Relaxed structures: In3Ga2AlAs6

One point defect at a time was put into In3Ga2AlAs6: In vacancy (site 3 of 3); Ga interstitial. The perfect cell has 36 atoms. Its lattice was held, and the atoms relaxed.

A neutral In vacancy (site 3 of 3) in In3Ga2AlAs6 (P3m1), 36-atom cell, spin-polarized, relaxed in PBEsol (VASP):
{"group": "P31m", "cell": {"a": 7.203, "c": 20.425}, "sites": [["Al", "3c", 0, 0.6734, 0.0024], ["As", "1a", 0, 0, 0.4455], ["As", "1a", 0, 0, 0.9611], ["As", "2b", "1/3", "2/3", 0.4445], ["As", "2b", "1/3", "2/3", 0.9691], ["As", "3c", 0, 0.273, 0.804], ["As", "3c", 0, 0.3334, 0.2854], ["As", "3c", 0, 0.6655, 0.6237], ["As", "3c", 0, 0.6679, 0.1256], ["Ga", "1a", 0, 0, 0.324], ["Ga", "2b", "1/3", "2/3", 0.3234], ["Ga", "3c", 0, 0.3332, 0.1634], ["In", "2b", "1/3", "2/3", 0.8376], ["In", "3c", 0, 0.3311, 0.6762], ["In", "3c", 0, 0.6653, 0.4949]]}

A neutral Ga interstitial in In3Ga2AlAs6 (P3m1), 36-atom cell, spin-polarized, relaxed in PBEsol (VASP):
{"group": "P31m", "cell": {"a": 7.203, "c": 20.425}, "sites": [["Al", "1a", 0, 0, 0.0059], ["Al", "2b", "1/3", "2/3", 0.0136], ["As", "1a", 0, 0, 0.1272], ["As", "1a", 0, 0, 0.6133], ["As", "2b", "1/3", "2/3", 0.1327], ["As", "2b", "1/3", "2/3", 0.6183], ["As", "3c", 0, 0.3356, 0.4419], ["As", "3c", 0, 0.344, 0.9752], ["As", "3c", 0, 0.6684, 0.287], ["As", "3c", 0, 0.7045, 0.792], ["Ga", "1a", 0, 0, 0.8761], ["Ga", "3c", 0, 0.335, 0.322], ["Ga", "3c", 0, 0.6693, 0.1671], ["In", "1a", 0, 0, 0.4854], ["In", "2b", "1/3", "2/3", 0.4893], ["In", "3c", 0, 0.3828, 0.8446], ["In", "3c", 0, 0.6706, 0.6627]]}
